Crystal record: Sr3Fe2O4F2 (I4/mmm)

Sr3Fe2O4F2 was built from Sr3Fe2O4Cl2 (I4/mmm) by replacing Cl by F.

Method
The geometry is from r2SCAN (our DFT code, 500 eV cutoff) under symmetry constraints. Values from the hybrid HSE06 (our DFT code) and PBEsol (our DFT code) follow a separate relaxation.

Computing times, on virtual CPUs of a shared AMD EPYC server
Method | k-points | One run
r2SCAN (our DFT code) | 9×9×9 | 2.2 min on 1 CPU
PBEsol (our DFT code) | 9×9×9 | 90 s on 1 CPU
r2SCAN+rVV10 (our DFT code) | 9×9×9 | 89 s on 1 CPU
HSE06 (our DFT code) | 9×9×9 | 62 s on 16 CPUs
HSEsol (our DFT code) | 9×9×9 | 64 s on 16 CPUs
HSE06 (VASP) | 5×5×5 | not given
PBEsol+DMFT (w2dynamics) | 10×10×10 | not given
One run is the wall time to compute the 11-atom cell from scratch, at fixed geometry with those k-points, plus any analysis of its bands, orbitals and charges, which differs between methods. DMFT's k-points and times are for primitive cells, which can have fewer atoms, and one run covers its bands and all the iterations of its loop.

A machine-learned potential finds that this structure, once disturbed, distorts and gains at least 10 meV per atom. r2SCAN tends to overstate a metal's moments. HSE06 tends to make a metal's bands too wide and its moments too large, so a GGA is often nearer to measurement. Bulk Sr3Fe2O4F2 was computed with parallel spins. At its relaxed geometry under PBEsol, the lower of two antiparallel starts ends within 15 meV per magnetic atom, so the true order is left open. That test may not hold for r2SCAN, which finds much larger moments. A review of the runs doubts the band gap from HSE06 (our DFT code), HSEsol (our DFT code) and HSE06 (VASP), as the run may have ended in a false, metastable or unconverged electronic or spin state.

Structure
data_Sr3Fe2O4F2
_symmetry_space_group_name_H-M 'I4/mmm'
_symmetry_Int_Tables_number 139
_cell_length_a 3.933
_cell_length_b 3.933
_cell_length_c 19.812
_cell_angle_alpha 90
_cell_angle_beta 90
_cell_angle_gamma 90
loop_
_atom_site_label
_atom_site_fract_x
_atom_site_fract_y
_atom_site_fract_z
O1 0 0.5 0.0854
F1 0 0 0.2922
Fe1 0 0 0.4274
Sr1 0 0 0
Sr2 0 0 0.1685

Properties
Method | Formation energy (eV/atom) | Spin moment per atom (μB) | Volume per atom (Å³) | Bulk modulus (GPa)
r2SCAN | −2.684 | 0.68 | 13.93 | 99
HSE06 | −2.566 | 0.73 | 14.10 | n/a
PBEsol | −2.469 | 0.51 | 13.35 | 93

It has no band gap in r2SCAN, and the states at the Fermi level are mainly Fe d. It has none in HSE06 or HSEsol either. Dynamical mean-field theory (PBEsol+DMFT in w2dynamics; U = 7.2 eV and J = 0.82 eV on Fe d; a static U of 12 eV on F p and 8 eV on O p) describes the paramagnet at 600 K. Such results depend on U and J, and a gap is typically 0.6 eV off. The paramagnet is an insulator, whose states are 78% Fe d just below the gap and 90% just above. It has a gap of about 1.6 eV and unscreened d moments of up to 3.8 μB.

Stability
At 0 K, PBEsol finds no imaginary vibration at the zone centre, though the machine-learned potential PET-OMat-S finds it unstable, with imaginary vibration at the zone centre (down to 75i cm⁻¹).